Relaxed structures from a DFT study of interstitial Pt in GaN (P63mc)

They can include metastable forms and reference structures, such as a clean host or a free molecule. Learned potentials proposed many of the starting structures, and made any amorphous part.

A periodic cell (Ga36N36Pt, charge +4), relaxed in r2SCAN:
73
Lattice="9.5516 0 0 4.7758 8.2719 0 0 0 10.3689" pbc="T T T"
Ga 7.966 4.548 0.005
Ga 11.146 4.548 0.002
Ga 4.783 4.566 0.028
Ga 3.215 1.859 0.051
Ga 6.351 1.857 0.051
Pt 9.552 0.206 0.752
N 7.955 4.595 1.939
N 11.156 4.593 1.937
N 6.302 7.432 1.912
N 9.554 7.371 1.927
N 12.808 7.436 1.905
N 3.196 1.848 1.98
N 6.366 1.85 1.981
N 4.779 4.591 1.954
N 9.561 1.723 2.167
Ga 4.78 0.935 2.615
Ga 3.2 3.678 2.615
Ga 6.358 3.679 2.616
Ga 9.554 3.67 2.556
Ga 8.014 6.412 2.59
Ga 11.09 6.411 2.59
Ga 4.778 6.355 2.668
Ga 1.702 0.976 2.782
Ga 7.861 0.981 2.784
N 4.783 0.929 4.549
N 3.205 3.674 4.548
N 9.557 3.651 4.522
N 7.958 6.444 4.507
N 11.156 6.443 4.504
N 6.359 3.675 4.55
N 4.782 6.429 4.572
N 1.618 0.917 4.685
N 7.947 0.919 4.687
Ga 7.948 4.591 5.121
Ga 11.167 4.59 5.119
Ga 9.558 1.844 5.218
Ga 3.229 1.861 5.222
Ga 6.334 1.862 5.224
Ga 4.782 4.587 5.212
Ga 6.378 7.322 5.195
Ga 12.737 7.322 5.194
Ga 9.557 7.373 5.151
N 7.927 4.598 7.063
N 11.177 4.594 7.061
N 6.377 7.306 7.148
N 12.732 7.304 7.148
N 9.553 7.361 7.097
N 3.208 1.843 7.174
N 6.347 1.844 7.177
N 4.777 4.591 7.171
N 9.554 1.844 7.297
Ga 1.674 0.853 7.648
Ga 7.884 0.852 7.644
Ga 9.551 3.833 7.629
Ga 7.997 6.406 7.7
Ga 11.11 6.404 7.697
Ga 4.778 0.907 7.8
Ga 3.186 3.68 7.781
Ga 6.368 3.681 7.783
Ga 4.779 6.419 7.753
Ga 9.559 1.989 9.451
N 9.554 3.79 9.618
N 3.187 3.678 9.735
N 6.377 3.676 9.736
N 8.076 6.342 9.652
N 11.039 6.343 9.65
N 1.611 0.875 9.755
N 4.783 0.911 9.751
N 7.954 0.868 9.752
N 4.781 6.497 9.773
Ga 6.59 7.186 10.242
Ga 12.526 7.181 10.233
Ga 9.558 7.357 10.358

A periodic cell (Ga36N36Pt, charge +2), relaxed in r2SCAN:
73
Lattice="9.5516 0 0 4.7758 8.2719 0 0 0 10.3689" pbc="T T T"
Ga 4.783 4.571 0.007
N 9.452 2.302 1.571
Pt 9.555 0.511 1.816
N 3.224 1.826 1.945
N 6.334 1.827 1.946
N 7.926 4.631 1.949
N 11.165 4.6 1.943
N 12.782 7.245 1.934
N 6.339 7.255 1.931
N 4.776 4.504 1.956
N 9.557 7.349 1.962
Ga 4.779 0.916 2.596
Ga 3.176 3.649 2.606
Ga 6.381 3.655 2.606
Ga 9.533 3.834 2.643
Ga 7.99 6.402 2.621
Ga 11.111 6.386 2.619
Ga 4.789 6.236 2.695
Ga 2.017 0.779 2.882
Ga 7.536 0.774 2.885
N 4.783 0.913 4.548
N 3.191 3.659 4.547
N 6.373 3.659 4.548
N 11.151 6.425 4.546
N 9.556 3.665 4.553
N 4.787 6.399 4.594
N 7.968 6.429 4.551
N 1.651 0.889 4.699
N 7.914 0.889 4.699
Ga 9.558 1.828 5.186
Ga 4.782 4.555 5.229
Ga 7.949 4.586 5.193
Ga 11.165 4.583 5.192
Ga 9.56 7.35 5.206
Ga 3.242 1.862 5.275
Ga 6.323 1.864 5.274
Ga 6.38 7.291 5.261
Ga 12.743 7.288 5.257
N 9.551 1.837 7.134
N 7.935 4.599 7.117
N 11.168 4.596 7.116
N 9.555 7.348 7.144
N 3.207 1.839 7.182
N 6.345 1.841 7.181
N 4.778 4.567 7.161
N 6.368 7.319 7.173
N 12.741 7.316 7.17
Ga 1.611 0.9 7.725
Ga 7.94 0.897 7.721
Ga 9.551 3.72 7.683
Ga 4.777 0.902 7.822
Ga 3.183 3.673 7.808
Ga 6.372 3.673 7.811
Ga 4.78 6.396 7.792
Ga 7.974 6.419 7.785
Ga 11.135 6.418 7.783
N 9.556 3.803 9.6
N 1.606 0.92 9.673
N 7.952 0.914 9.666
N 4.784 6.401 9.736
N 7.975 6.441 9.731
N 11.141 6.441 9.731
N 4.781 0.915 9.762
N 3.183 3.67 9.755
N 6.383 3.669 9.756
Ga 9.55 1.953 10.004
Ga 3.176 1.827 10.346
Ga 6.387 1.826 10.346
Ga 11.148 4.605 10.345
Ga 6.378 7.338 10.29
Ga 12.739 7.335 10.285
Ga 7.966 4.607 10.358
Ga 9.557 7.353 10.366

A periodic cell (Ga36N36Pt), relaxed in r2SCAN:
73
Lattice="9.5516 0 0 4.7758 8.2719 0 0 0 10.3689" pbc="T T T"
Ga 3.163 1.821 0.026
Ga 6.363 1.827 0.013
Ga 9.549 1.831 0.036
Ga 7.973 4.579 0.002
Ga 11.146 4.609 0.011
Ga 12.804 7.35 0
Pt 6.184 8.087 0.908
N 4.779 4.66 1.949
N 3.2 1.941 2.008
N 6.362 1.869 1.954
N 9.526 1.949 2.041
N 11.136 4.648 1.958
N 7.941 4.662 1.955
N 9.522 7.385 1.955
N 12.728 7.385 1.964
Ga 4.765 0.961 2.588
Ga 7.958 0.961 2.596
Ga 6.36 3.711 2.575
Ga 3.186 3.762 2.595
Ga 9.536 3.769 2.607
Ga 11.127 6.479 2.572
Ga 4.721 6.447 2.688
Ga 7.991 6.452 2.69
N 6.361 7.39 2.759
Ga 1.607 1.165 2.85
N 4.774 0.949 4.539
N 7.949 0.948 4.545
N 3.164 3.707 4.541
N 6.364 3.683 4.523
N 9.56 3.714 4.549
N 11.137 6.453 4.522
N 4.703 6.413 4.682
N 8.018 6.416 4.683
N 1.59 1.025 4.763
Ga 6.359 7.364 5.035
Ga 3.232 1.902 5.23
Ga 6.362 1.854 5.194
Ga 9.495 1.903 5.218
Ga 4.767 4.56 5.174
Ga 7.956 4.563 5.178
Ga 11.14 4.631 5.201
Ga 9.593 7.397 5.18
Ga 12.682 7.395 5.181
N 6.359 1.831 7.149
N 9.505 1.852 7.14
N 4.764 4.497 7.099
N 7.96 4.499 7.104
N 9.609 7.39 7.11
N 12.672 7.39 7.111
N 3.21 1.849 7.152
N 11.138 4.604 7.163
N 6.366 7.294 7.226
Ga 1.578 0.968 7.628
Ga 4.63 6.338 7.556
Ga 8.107 6.335 7.55
Ga 4.774 0.925 7.811
Ga 7.946 0.926 7.807
Ga 3.169 3.661 7.823
Ga 6.36 3.655 7.795
Ga 9.557 3.659 7.822
Ga 11.143 6.443 7.827
Ga 6.399 7.031 9.323
N 4.637 6.282 9.499
N 8.132 6.289 9.508
N 1.59 1.035 9.553
N 7.955 0.922 9.749
N 6.368 3.67 9.744
N 4.766 0.917 9.755
N 3.172 3.659 9.762
N 9.563 3.663 9.761
N 11.156 6.454 9.766
Ga 4.762 4.578 10.366
Ga 9.52 7.346 10.365

A periodic cell (Ga36N36Pt, charge +1, atomic moments summing to 0.9 μB), relaxed in r2SCAN:
73
Lattice="9.5516 0 0 4.7758 8.2719 0 0 0 10.3689" pbc="T T T"
Ga 3.174 1.84 0.016
Ga 9.532 1.845 0.032
Ga 6.351 1.861 0.016
Ga 4.782 4.62 0.012
Ga 7.986 4.591 -0.001
Ga 11.152 4.611 0.016
Ga 12.756 7.39 0.017
Pt 5.886 7.767 0.929
N 9.511 7.377 1.946
N 3.164 1.888 1.97
N 6.34 1.871 1.956
N 9.509 1.919 2.008
N 4.75 4.63 1.961
N 7.938 4.641 1.952
N 11.126 4.628 1.959
N 12.676 7.384 1.983
Ga 4.751 0.951 2.586
Ga 7.926 0.96 2.609
Ga 3.164 3.715 2.596
Ga 6.346 3.708 2.584
Ga 9.531 3.74 2.6
Ga 11.101 6.457 2.587
Ga 4.632 6.395 2.727
Ga 8.02 6.415 2.692
Ga 1.58 1.121 2.767
N 6.373 7.353 2.756
N 4.768 0.954 4.533
N 3.17 3.7 4.547
N 6.353 3.693 4.53
N 9.561 3.699 4.54
N 11.146 6.445 4.53
N 7.942 0.95 4.555
N 1.588 1.01 4.701
N 4.708 6.419 4.683
N 8.028 6.414 4.68
Ga 6.371 7.364 5.031
Ga 3.215 1.89 5.217
Ga 6.353 1.864 5.193
Ga 9.505 1.89 5.207
Ga 4.763 4.568 5.201
Ga 7.959 4.551 5.164
Ga 11.138 4.621 5.197
Ga 9.607 7.404 5.165
Ga 12.683 7.399 5.198
N 6.351 1.854 7.148
N 9.509 1.857 7.142
N 7.966 4.498 7.094
N 4.768 4.558 7.142
N 9.638 7.407 7.095
N 12.696 7.401 7.133
N 3.204 1.865 7.159
N 11.139 4.611 7.157
N 6.404 7.325 7.218
Ga 8.16 6.324 7.502
Ga 1.573 1.007 7.64
Ga 4.674 6.4 7.607
Ga 4.779 0.935 7.804
Ga 7.933 0.947 7.803
Ga 3.174 3.687 7.816
Ga 6.363 3.674 7.8
Ga 9.562 3.67 7.814
Ga 11.158 6.446 7.816
Ga 6.587 7.166 9.246
N 8.205 6.298 9.493
N 1.589 0.94 9.64
N 4.757 6.424 9.61
N 4.766 0.926 9.749
N 7.94 0.949 9.745
N 6.373 3.704 9.747
N 3.19 3.685 9.756
N 9.578 3.66 9.752
N 11.185 6.45 9.756
Ga 9.572 7.357 10.362

A periodic cell (Ga36N36Pt, charge +3, atomic moments summing to 0.9 μB), relaxed in r2SCAN:
73
Lattice="9.5516 0 0 4.7758 8.2719 0 0 0 10.3689" pbc="T T T"
Ga 3.179 1.864 0.044
Ga 6.311 1.863 0.018
Ga 4.768 4.589 0.019
Ga 7.964 4.559 0.007
Ga 11.139 4.553 0.001
Pt 9.55 0.292 0.77
N 4.785 4.59 1.948
N 7.99 4.57 1.944
N 11.173 4.595 1.94
N 9.59 7.356 1.933
N 12.828 7.444 1.92
N 3.197 1.836 1.976
N 6.372 1.848 1.96
N 6.442 7.319 1.988
N 9.587 1.743 2.235
Ga 4.787 0.92 2.596
Ga 3.209 3.668 2.609
Ga 6.375 3.684 2.594
Ga 9.582 3.661 2.575
Ga 4.827 6.37 2.649
Ga 8.053 6.386 2.62
Ga 11.142 6.425 2.579
Ga 1.72 0.908 2.769
Ga 7.871 0.989 2.78
N 4.78 0.919 4.535
N 3.212 3.667 4.546
N 6.369 3.68 4.531
N 9.57 3.655 4.544
N 7.993 6.426 4.543
N 11.172 6.438 4.503
N 4.8 6.427 4.564
N 1.625 0.901 4.682
N 7.944 0.919 4.691
Ga 7.958 4.584 5.138
Ga 11.177 4.592 5.129
Ga 9.57 1.838 5.209
Ga 3.225 1.85 5.22
Ga 6.321 1.869 5.199
Ga 4.788 4.588 5.201
Ga 6.4 7.311 5.2
Ga 12.753 7.312 5.183
Ga 9.577 7.365 5.163
N 6.303 1.864 7.133
N 7.922 4.599 7.078
N 11.174 4.597 7.07
N 12.731 7.298 7.126
N 9.555 7.36 7.111
N 3.185 1.841 7.171
N 4.77 4.596 7.159
N 6.374 7.313 7.152
N 9.533 1.842 7.284
Ga 7.837 0.857 7.592
Ga 9.55 3.822 7.632
Ga 1.648 0.858 7.685
Ga 7.987 6.412 7.722
Ga 11.117 6.408 7.713
Ga 4.76 0.91 7.8
Ga 3.183 3.68 7.779
Ga 6.357 3.685 7.78
Ga 4.779 6.425 7.764
Ga 9.449 1.97 9.456
N 7.802 0.887 9.593
N 9.546 3.782 9.618
N 4.738 0.913 9.748
N 3.181 3.683 9.731
N 6.361 3.692 9.733
N 8.05 6.361 9.67
N 11.055 6.354 9.666
N 1.587 0.896 9.763
N 4.778 6.496 9.762
Ga 12.548 7.246 10.217
Ga 6.566 7.194 10.336
Ga 9.553 7.355 10.364

A periodic cell (Ga36N36Pt, charge +1, atomic moments summing to 0.8 μB), relaxed in r2SCAN:
73
Lattice="9.5516 0 0 4.7758 8.2719 0 0 0 10.3689" pbc="T T T"
Ga 4.783 4.587 0.009
Ga 7.967 4.607 0.008
Ga 9.558 7.348 0.003
N 9.035 2.252 1.63
Pt 9.744 0.489 1.794
N 3.308 1.86 1.948
N 6.329 1.85 1.949
N 6.397 7.221 1.923
N 12.648 7.228 1.946
N 11.12 4.527 1.953
N 4.764 4.554 1.957
N 7.911 4.67 1.958
N 9.55 7.345 1.965
Ga 4.829 0.899 2.607
Ga 3.185 3.671 2.609
Ga 6.372 3.683 2.593
Ga 9.482 3.769 2.63
Ga 11.081 6.346 2.608
Ga 7.99 6.423 2.636
Ga 4.748 6.319 2.656
Ga 7.661 0.823 2.766
Ga 2.086 0.859 2.901
N 6.375 3.666 4.544
N 11.141 6.404 4.547
N 4.798 0.906 4.558
N 7.933 0.895 4.635
N 3.2 3.665 4.556
N 9.556 3.654 4.554
N 4.791 6.414 4.575
N 7.976 6.427 4.572
N 1.683 0.902 4.719
Ga 9.564 1.818 5.18
Ga 6.354 1.856 5.243
Ga 4.791 4.575 5.215
Ga 7.957 4.582 5.194
Ga 11.159 4.573 5.195
Ga 9.57 7.343 5.211
Ga 12.734 7.302 5.209
Ga 3.272 1.87 5.287
Ga 6.384 7.299 5.25
N 9.551 1.827 7.128
N 7.947 4.59 7.124
N 11.164 4.582 7.125
N 9.56 7.347 7.148
N 12.735 7.314 7.135
N 3.22 1.842 7.191
N 6.355 1.841 7.162
N 4.782 4.575 7.154
N 6.37 7.325 7.17
Ga 1.612 0.909 7.734
Ga 7.943 0.887 7.721
Ga 9.553 3.695 7.711
Ga 4.792 0.901 7.823
Ga 3.19 3.677 7.813
Ga 6.373 3.672 7.807
Ga 4.773 6.41 7.785
Ga 7.977 6.417 7.78
Ga 11.141 6.412 7.782
N 9.555 3.762 9.634
N 1.612 0.935 9.671
N 7.93 0.888 9.651
N 4.777 6.414 9.728
N 7.98 6.435 9.717
N 11.137 6.421 9.727
N 4.787 0.912 9.76
N 3.189 3.675 9.757
N 6.381 3.673 9.753
Ga 9.509 1.92 10.103
Ga 6.386 7.34 10.293
Ga 12.724 7.331 10.331
Ga 3.186 1.83 10.357
Ga 6.393 1.83 10.361
Ga 11.143 4.59 10.361

A periodic cell (Ga36N36Pt), relaxed in r2SCAN:
73
Lattice="9.5516 0 0 4.7758 8.2719 0 0 0 10.3689" pbc="T T T"
Ga 3.172 1.86 -0.001
Ga 6.372 1.872 0.004
Ga 9.554 1.861 0.014
Ga 12.742 7.373 0.008
N 7.949 3.882 1.671
Pt 6.885 5.581 1.759
N 6.327 1.74 1.942
N 4.623 4.513 1.937
N 11.08 4.627 1.946
N 6.251 7.55 1.92
N 9.659 7.458 1.938
N 3.159 1.846 1.958
N 9.571 1.804 1.956
N 12.73 7.354 1.952
Ga 7.964 0.925 2.575
Ga 1.57 1.003 2.641
Ga 4.764 0.987 2.601
Ga 9.536 3.65 2.578
Ga 3.076 3.667 2.596
Ga 4.706 6.421 2.627
Ga 11.161 6.452 2.594
Ga 6.248 3.487 2.66
Ga 8.174 6.947 2.903
N 7.954 0.942 4.534
N 3.15 3.7 4.543
N 9.532 3.721 4.531
N 11.146 6.472 4.546
N 1.583 0.966 4.579
N 4.766 0.96 4.557
N 6.343 3.679 4.577
N 4.771 6.46 4.563
N 7.997 6.549 4.722
Ga 7.94 4.635 5.149
Ga 6.374 1.845 5.207
Ga 3.178 1.875 5.209
Ga 9.526 1.879 5.177
Ga 4.744 4.617 5.175
Ga 11.125 4.636 5.18
Ga 6.326 7.412 5.231
Ga 12.737 7.386 5.198
Ga 9.63 7.432 5.284
N 6.36 1.84 7.136
N 3.18 1.861 7.145
N 9.534 1.854 7.113
N 4.745 4.62 7.112
N 7.944 4.615 7.103
N 11.137 4.633 7.117
N 12.726 7.378 7.144
N 6.343 7.383 7.156
N 9.576 7.396 7.187
Ga 6.335 3.691 7.717
Ga 9.554 3.693 7.717
Ga 7.96 6.463 7.724
Ga 7.955 0.941 7.792
Ga 1.576 0.957 7.77
Ga 4.768 0.958 7.817
Ga 3.163 3.701 7.772
Ga 4.758 6.447 7.777
Ga 11.149 6.453 7.808
N 6.32 3.669 9.638
N 9.61 3.661 9.639
N 4.768 0.946 9.749
N 7.962 0.941 9.739
N 1.59 0.959 9.701
N 3.163 3.692 9.713
N 4.764 6.451 9.717
N 7.988 6.453 9.652
N 11.148 6.454 9.748
Ga 7.99 4.518 10.186
Ga 4.755 4.599 10.346
Ga 6.374 7.394 10.298
Ga 11.134 4.613 10.358
Ga 9.543 7.37 10.354

A periodic cell (Ga70N70Pt, charge +4), relaxed in r2SCAN:
141
Lattice="9.5516 5.5146 -5.1844 3.1839 11.0292 5.1844 11.1435 -2.7573 5.1844" pbc="T T T"
Pt 9.553 5.708 -4.453
N 8.033 4.667 -3.303
N 11.068 4.67 -3.296
N 9.555 7.227 -3.042
Ga 6.305 3.649 -2.586
Ga 9.55 3.603 -2.523
Ga 7.852 6.486 -2.43
Ga 11.257 6.489 -2.42
N 6.379 3.677 -0.662
N 12.727 3.694 -0.671
N 9.562 9.156 -0.681
N 1.597 0.877 -0.621
N 9.553 3.686 -0.623
N 15.929 3.669 -0.637
N 14.339 6.436 -0.625
N 12.743 9.188 -0.624
N 11.143 11.949 -0.635
N 7.939 6.421 -0.546
N 11.18 6.427 -0.534
Ga 6.365 1.837 0.003
Ga 9.52 1.839 -0.015
Ga 3.21 1.858 0.047
Ga 12.74 1.853 -0.034
Ga 4.778 4.593 0.009
Ga 7.953 4.581 0.04
Ga 11.15 4.584 0.046
Ga 14.329 4.608 0.003
Ga 17.48 4.615 0.048
Ga 6.334 7.339 0.037
Ga 9.557 7.345 0.035
Ga 15.924 7.356 0.018
Ga 7.966 10.074 -0.027
Ga 11.145 10.09 -0.003
Ga 14.329 10.104 0.02
Ga 12.732 12.823 0.04
Ga 12.774 7.369 0.063
N 4.775 -0.905 1.946
N 6.37 1.84 1.949
N 15.924 1.842 1.939
N 9.505 1.871 1.921
N 12.789 1.884 1.908
N 1.6 4.575 1.944
N 14.333 4.608 1.947
N 19.098 7.319 1.938
N 7.991 10.112 1.928
N 9.564 12.877 1.936
N 3.204 1.845 1.978
N 4.779 4.591 1.955
N 7.946 4.586 1.967
N 11.143 4.584 1.978
N 17.489 4.595 1.977
N 6.363 7.325 1.968
N 9.551 7.347 1.974
N 12.747 7.361 2.001
N 15.921 7.356 1.971
N 11.152 10.102 1.95
N 14.328 10.111 1.975
N 17.5 10.097 1.965
N 12.732 12.854 1.975
N 15.896 12.878 1.952
Ga 11.149 1.123 2.457
Ga 20.698 6.429 2.538
Ga 6.435 9.149 2.528
Ga 4.802 0.93 2.616
Ga 7.95 0.926 2.599
Ga 14.328 0.919 2.592
Ga 3.2 3.69 2.615
Ga 6.363 3.673 2.612
Ga 9.532 3.699 2.606
Ga 12.755 3.711 2.604
Ga 15.891 3.677 2.608
Ga 4.775 6.42 2.608
Ga 7.963 6.417 2.596
Ga 11.146 6.432 2.601
Ga 14.337 6.436 2.611
Ga 17.499 6.44 2.608
Ga 9.57 9.182 2.591
Ga 12.742 9.196 2.62
Ga 15.911 9.188 2.613
Ga 19.092 9.163 2.577
Ga 7.976 11.935 2.59
Ga 11.132 11.924 2.594
Ga 14.327 11.93 2.617
Ga 17.506 11.933 2.579
Ga 15.981 14.686 2.591
Ga 11.145 -0.724 4.295
N 11.153 1.09 4.445
N 7.967 0.902 4.547
N 14.327 0.902 4.539
N 9.542 3.675 4.546
N 12.755 3.686 4.547
N 7.977 6.399 4.545
N 6.528 9.095 4.485
N 19.078 9.146 4.528
N 9.583 9.182 4.541
N 20.537 11.844 4.47
N 7.945 11.945 4.543
N 11.128 11.943 4.539
N 17.483 11.936 4.528
N 9.548 -1.883 4.567
N 6.364 3.671 4.559
N 15.907 3.662 4.552
N 4.771 6.442 4.562
N 11.143 6.419 4.553
N 14.335 6.423 4.565
N 17.508 6.408 4.555
N 3.185 9.247 4.581
N 12.751 9.192 4.598
N 15.909 9.187 4.593
N 14.317 11.95 4.581
Ga 5.014 9.922 5.048
Ga 22.048 12.673 5.042
Ga 9.523 1.861 5.184
Ga 12.777 1.869 5.189
Ga 7.958 4.577 5.196
Ga 11.143 4.574 5.167
Ga 14.331 4.594 5.204
Ga 6.403 7.276 5.187
Ga 9.551 7.342 5.165
Ga 12.733 7.327 5.16
Ga 15.924 7.332 5.169
Ga 20.654 10.027 5.172
Ga 8.036 10.117 5.184
Ga 11.146 10.112 5.177
Ga 14.331 10.119 5.199
Ga 17.518 10.104 5.163
Ga 19.031 12.869 5.176
N 11.134 4.55 7.117
N 12.716 7.304 7.143
N 15.939 7.307 7.149
N 9.526 7.358 7.119
N 11.129 10.112 7.148
N 17.532 10.111 7.136
N 14.323 4.587 7.169
N 14.331 10.135 7.298
Ga 11.078 6.376 7.693
Ga 14.326 6.419 7.742
Ga 12.664 9.126 7.654
Ga 15.996 9.129 7.653
Ga 12.725 3.659 7.778
Ga 9.542 9.179 7.781

A periodic cell (Ga70N70Pt, charge +2), relaxed in r2SCAN:
141
Lattice="9.5516 5.5146 -5.1844 3.1839 11.0292 5.1844 11.1435 -2.7573 5.1844" pbc="T T T"
N 7.979 4.503 -3.253
N 11.117 4.508 -3.252
Pt 9.549 6.024 -3.346
Ga 6.307 3.607 -2.564
Ga 9.549 3.494 -2.5
Ga 7.472 6.299 -2.324
Ga 11.627 6.305 -2.326
N 1.615 0.929 -0.699
N 6.364 3.669 -0.63
N 9.546 3.657 -0.6
N 12.73 3.678 -0.644
N 15.911 3.675 -0.635
N 14.344 6.435 -0.631
N 9.549 9.182 -0.637
N 12.737 9.187 -0.628
N 11.14 11.939 -0.637
N 7.89 6.414 -0.508
N 11.21 6.414 -0.509
Ga 3.19 1.836 -0.019
Ga 6.375 1.823 0.006
Ga 9.543 1.804 0.009
Ga 12.75 1.833 -0.016
Ga 4.768 4.597 0.019
Ga 14.324 4.598 0.004
Ga 17.508 4.59 -0.014
Ga 9.549 7.344 -0.014
Ga 15.94 7.355 0.014
Ga 7.95 10.111 0.01
Ga 11.147 10.103 0.012
Ga 14.332 10.11 0.011
Ga 12.732 12.856 -0.005
Ga 7.949 4.55 0.069
Ga 11.143 4.548 0.064
Ga 6.301 7.388 0.09
Ga 12.8 7.386 0.087
N 20.651 5.062 1.594
N 9.541 1.85 1.936
N 3.296 1.854 1.947
N 12.767 1.86 1.922
N 1.623 4.634 1.948
N 14.278 4.611 1.949
N 17.4 4.608 1.949
N 9.547 7.342 1.935
N 19.065 7.403 1.95
N 9.551 12.847 1.946
N 12.732 12.787 1.947
N 15.915 12.854 1.948
N 4.772 -0.916 1.959
N 6.419 1.849 1.953
N 15.926 1.84 1.959
N 4.784 4.6 1.965
N 7.955 4.591 1.99
N 11.125 4.584 1.986
N 6.354 7.362 2.006
N 12.742 7.357 2.004
N 15.916 7.351 1.962
N 7.96 10.105 1.954
N 11.135 10.083 1.954
N 14.326 10.09 1.959
N 17.492 10.124 1.953
Ga 11.156 0.974 2.501
Ga 4.886 0.92 2.604
Ga 7.988 0.912 2.602
Ga 14.321 0.913 2.593
Ga 3.196 3.698 2.61
Ga 6.368 3.679 2.616
Ga 9.538 3.67 2.622
Ga 12.715 3.679 2.61
Ga 15.809 3.677 2.604
Ga 4.768 6.433 2.617
Ga 7.959 6.436 2.601
Ga 11.136 6.432 2.599
Ga 14.331 6.437 2.614
Ga 17.502 6.454 2.607
Ga 20.688 6.634 2.638
Ga 6.369 9.203 2.601
Ga 9.543 9.173 2.591
Ga 12.733 9.195 2.615
Ga 15.918 9.187 2.597
Ga 19.081 9.231 2.589
Ga 7.954 11.934 2.592
Ga 11.125 11.904 2.59
Ga 14.342 11.91 2.594
Ga 17.518 11.947 2.587
Ga 15.973 14.645 2.609
N 11.15 1.043 4.42
N 9.527 -1.836 4.48
N 14.327 0.919 4.55
N 7.957 6.439 4.549
N 11.137 6.437 4.546
N 3.183 9.178 4.531
N 9.544 9.185 4.54
N 15.924 9.193 4.548
N 19.105 9.185 4.54
N 7.966 11.946 4.545
N 11.139 11.939 4.534
N 14.333 11.948 4.545
N 17.519 11.948 4.535
N 20.682 11.941 4.536
N 7.973 0.913 4.556
N 6.366 3.673 4.56
N 9.542 3.692 4.56
N 12.737 3.695 4.553
N 15.906 3.675 4.555
N 4.773 6.429 4.561
N 14.332 6.434 4.555
N 17.511 6.428 4.553
N 6.377 9.194 4.55
N 12.732 9.194 4.559
Ga 11.138 -0.809 4.839
Ga 4.781 10.104 5.111
Ga 22.275 12.853 5.106
Ga 9.555 1.859 5.178
Ga 12.74 1.861 5.172
Ga 7.953 4.606 5.189
Ga 11.137 4.604 5.189
Ga 14.315 4.606 5.199
Ga 12.73 7.348 5.173
Ga 6.368 7.351 5.178
Ga 9.549 7.353 5.186
Ga 15.916 7.358 5.179
Ga 7.967 10.111 5.184
Ga 11.13 10.103 5.175
Ga 14.329 10.106 5.177
Ga 17.519 10.113 5.172
Ga 20.692 10.102 5.176
Ga 19.099 12.867 5.182
N 11.14 4.6 7.14
N 14.337 4.603 7.144
N 12.732 7.344 7.124
N 9.548 7.357 7.135
N 15.923 7.351 7.128
N 11.125 10.117 7.123
N 14.328 10.123 7.136
N 17.53 10.118 7.12
Ga 12.713 9.184 7.711
Ga 15.942 9.19 7.716
Ga 12.745 3.712 7.78
Ga 11.136 6.436 7.763
Ga 14.329 6.439 7.757
Ga 9.557 9.182 7.782
